Relaxed structures: FePt4Ni4

In FePt4Ni4, every Ni atom was replaced by Mn, Co or Pd. Each began in the structure of FePt4Ni4, and the atoms and the lattice relaxed within its symmetry.

FePt4Pd4 (I4/mmm), held on the lattice of FePt4Ni4, spin-polarized, relaxed in PBEsol (Quantum ESPRESSO):
{"group": "I4/mmm", "cell": {"a": 7.821, "c": 3.726}, "sites": [["Fe", "2a", 0, 0, 0], ["Pd", "8h", 0.1629, 0.1629, 0.5], ["Pt", "8i", 0, 0.3285, 0]]}
